Computed properties of CaTiCl6 (R-3)

CaTiCl6 was derived from CaTiF6 (R-3) by replacing F by Cl.

Method
Structure relaxed by PBEsol in the program GPAW. Also run on that structure: the hybrid HSE06 (Quantum ESPRESSO). Relaxed separately: the machine-learned potential SevenNet-l3i5 and r2SCAN (VASP).

Computing times, on virtual CPUs of a shared Intel Xeon server
Method | k-points | One run
PBEsol (GPAW) | 4×4×4 | 1.7 min on 2 CPUs
r2SCAN (VASP) | 4×4×4 | not given
HLE17 (VASP) | 4×4×4 | not given
HSE06 (Quantum ESPRESSO) | 3×3×3 | not given
LC-ωPBE (VASP) | 3×3×3 | not given
HSE06+BSE (VASP) | 5×5×5 | not given
SevenNet-l3i5 | n/a | under 1 s on 1 CPU
One run is the wall time to compute the 8-atom cell from scratch, at fixed geometry with those k-points, plus any analysis of its bands, orbitals and charges, which differs between methods. The time of a method with +BSE in its name includes its semilocal bands and screening, but not the run whose gap it borrows.

Optical values are for the mean permittivity over polarisations, from direct transitions, broadened by 0.1 eV or more, and lack excitons, local fields and phonons. They have a k-mesh of their own (8×8×8), which can leave them a few per cent off. For HSE06 they come from the transitions of PBEsol, all moved by the difference between the direct gaps, which can jump by a few tenths of an eV where that gap changes its k-point or its bands. The onset of absorption is not the band gap. In tests on known crystals, it was typically 23% too low in PBEsol and 8% too low in r2SCAN, but 9% too high with the hybrid HSE06. In tests on transparent crystals, the index at 589 nm was typically 11% too high in PBEsol and 6% too high in r2SCAN, and 3 or 4% off with the hybrid HSE06. In tests on known crystals, the index and extinction at 193 nm were typically 0.1 off, and at times 0.6. A method whose gap is too narrow can find absorption in a crystal that is really transparent at that wavelength.

Structure
Trigonal, R-3 (No. 148, hexagonal axes), with a = 6.273 Å, c = 17.250 Å
Cl 18f (0.0359, 0.3534, 0.2441)
Ca 3a (0, 0, 0)
Ti 3b (0, 0, 1/2)

Ca has 6 Cl at 2.73 Å; Ti has 6 Cl at 2.34 Å.

Properties
Property | PBEsol | HSE06 | SevenNet-l3i5 | r2SCAN
Band gap (eV) | 2.08 | 3.37 | n/a | 2.44
Formation energy (eV/atom) | −1.901 | n/a | −1.849 | −2.110
Volume per atom (Å³) | 24.49 | n/a | 26.49 | 25.31
Onset of strong absorption (10 per μm), in eV | 2.23 | 3.46 | n/a | 2.54
Reflectance at 589 nm (%) | 24.3 | 13.4 | n/a | 17.2
Refractive index at 589 nm | 2.94 | 2.16 | n/a | 2.42
Extinction coefficient at 193 nm | 1.25 | 0.62 | n/a | 1.09
Bulk modulus (GPa) | 20 | n/a | 13 | 21
Harmonic-mean hole mass (m_e) | 1.11 | n/a | n/a | 1.40
Shear modulus (GPa) | 12 | n/a | 11 | 14
Debye temperature from elasticity (K) | 251 | n/a | 234 | 267

In PBEsol the gap is nearly direct; the valence edge is mainly Cl p; the conduction edge is mainly Ti d. LC-ωPBE typically makes a semiconductor's gap 4.5 eV too wide. The hybrid LC-ωPBE in the program VASP disagrees on the band gap, giving 8.55 eV. HLE17 in the program VASP disagrees on the extinction coefficient at 193 nm, giving 0.16. Excitons were added by the Bethe-Salpeter equation (HSE06+BSE, in VASP), on r2SCAN bands moved rigidly to the gap of HSE06. In tests, such excitons' binding energies lay 10 to 90% above those of published calculations. The ions are held still. In a polar crystal their screening weakens the real binding, at times severalfold if it is well under 1 eV. HSE06's gap is often 1 to 3 eV too narrow in a wide-gap crystal, and about 1 eV in a thin film, which puts the excitons too low by as much, and an index up to 15% too high. In HSE06+BSE, the lowest direct exciton's binding energy is 1.54 eV, the lowest bright exciton's energy is 2.25 eV and the onset of strong absorption is 2.22 eV. The binding energy counts from the smallest direct gap, and that exciton is dark or weak.

Stability
At 0 K, PBEsol finds no imaginary vibration at the zone centre.